Crystal record: CdBAsO5 (P3121)

This crystal was derived from CaBPO5 (P3121) by replacing P by As, then replacing Ca by Cd.

How was it computed?
We optimised the atoms and lattice with plane-wave HSE06 in VASP, keeping the symmetry. We then ran SCAN+rVV10 (VASP) on the result. For comparison we relaxed it with r2SCAN (VASP) and the machine-learned potential MACE-MPA-0.

Computing times, on virtual CPUs of a shared Intel Xeon server
Method | k-points | One run
HSE06 (VASP) | 2×2×2 | 4.8 min on 16 CPUs
r2SCAN (VASP) | 4×4×3 | 5.8 min on 6 CPUs
SCAN+rVV10 (VASP) | 4×4×3 | 8.6 min on 4 CPUs
mBJ (VASP) | 4×4×3 | 4.8 min on 2 CPUs
HSE12s (VASP) | 2×2×2 | 2.9 min on 16 CPUs
MACE-MPA-0 | n/a | 1.4 s on 1 CPU
One run is the wall time to compute the 24-atom cell from scratch, at fixed geometry with those k-points, plus any analysis of its bands, orbitals and charges, which differs between methods. Semilocal runs correct the energies, forces and stresses of HSE06 (VASP) for a coarse k-mesh, and a single run's time leaves them out.

A machine-learned potential finds that this structure, once disturbed, distorts and gains at least 15 meV per atom. SCAN+rVV10 is the meta-GGA SCAN with nonlocal correlation for dispersion forces. SCAN+rVV10 typically makes a semiconductor's gap 0.8 eV too narrow. The HSE06 k-mesh is coarse, which can put its gap about 0.1 eV off.

What does the calculation predict?
Method | Band gap (eV) | Formation energy (eV/atom) | Volume per atom (Å³) | Harmonic-mean electron mass (m_e)
HSE06 | 3.56 | −1.661 | 11.26 | n/a
r2SCAN | 2.33 | −1.762 | 11.18 | 0.344
MACE-MPA-0 | n/a | −1.703 | 11.70 | n/a
SCAN+rVV10 | 2.19 | n/a | n/a | n/a

In HSE06 the gap is nearly direct; the conduction edge is mainly Cd s and O s. mBJ in the program VASP disagrees on the harmonic-mean electron mass, giving 0.452 m_e.

What is known of its stability?
At 0 K, MACE-MPA-0 finds it unstable against strain.

Where are the atoms?
data_CdBAsO5
_symmetry_space_group_name_H-M 'P3121'
_symmetry_Int_Tables_number 152
_cell_length_a 6.696
_cell_length_b 6.696
_cell_length_c 6.959
_cell_angle_alpha 90
_cell_angle_beta 90
_cell_angle_gamma 120
loop_
_atom_site_label
_atom_site_fract_x
_atom_site_fract_y
_atom_site_fract_z
B1 0.1038 0.1038 0
O1 0 0.9667 0.1667
O2 0.1486 0.6278 0.3339
O3 0.1599 0.3527 0.025
As1 0 0.4307 0.1667
Cd1 0.4028 0 0.3333

B has 4 O at 1.43 to 1.52 Å; As has 4 O at 1.67 to 1.72 Å.